Relaxed structures: MgCdSSe

Films of MgCdSSe with (11-20) faces were cut to different thicknesses. Each has the bulk's composition, and bare surfaces. Indices refer to the conventional cell of the ordered crystal (R3m). The in-plane lattice was held at the bulk's, and all atoms relaxed.

The (11-20) surface of MgCdSSe (R3m), 4.2 Å film, relaxed in PBEsol (GPAW):
8
Lattice="7.1641 0.0006 0 -2.413 6.7842 0 0 0 15.0817" pbc="T T F"
Se 5.846 0.938 6.241
S 0.914 4.415 6.389
Mg -0.966 3.214 7.235
Cd 1.315 6.699 7.232
Cd 2.521 3.307 7.849
Mg -2.173 6.606 7.847
S 2.121 1.023 8.693
Se 4.639 4.33 8.841

The (11-20) surface of MgCdSSe (R3m), 6.2 Å film, relaxed in PBEsol (GPAW):
12
Lattice="7.1641 0.0006 0 -2.413 6.7842 0 0 0 17.1635" pbc="T T F"
Se 6.028 0.864 6.327
S 1.096 4.25 6.401
Mg -1.047 3.315 6.821
Cd 1.357 6.629 6.915
Mg 7.069 0.15 8.582
S 2.238 0.926 8.582
Cd 2.106 3.472 8.582
Se 4.619 4.349 8.582
Cd 1.357 6.629 10.249
Mg -1.047 3.315 10.342
Se 6.028 0.864 10.836
S 1.096 4.25 10.762

The (11-20) surface of MgCdSSe (R3m), 8.3 Å film, relaxed in PBEsol (GPAW):
16
Lattice="7.1641 0.0006 0 -2.413 6.7842 0 0 0 19.2452" pbc="T T F"
Se 6.002 0.862 6.254
S 1.1 4.267 6.396
Mg -0.98 3.258 6.964
Cd 1.392 6.618 7.042
Mg 7.121 0.087 8.402
Cd 2.215 3.433 8.453
S 2.252 0.904 8.653
Se 4.689 4.319 8.697
Se 5.896 0.927 10.548
S 1.046 4.296 10.592
Cd 3.422 0.041 10.792
Mg 5.915 3.479 10.844
Cd 2.599 3.226 12.203
Mg -2.186 6.65 12.281
S 2.306 0.875 12.849
Se 4.796 4.254 12.992
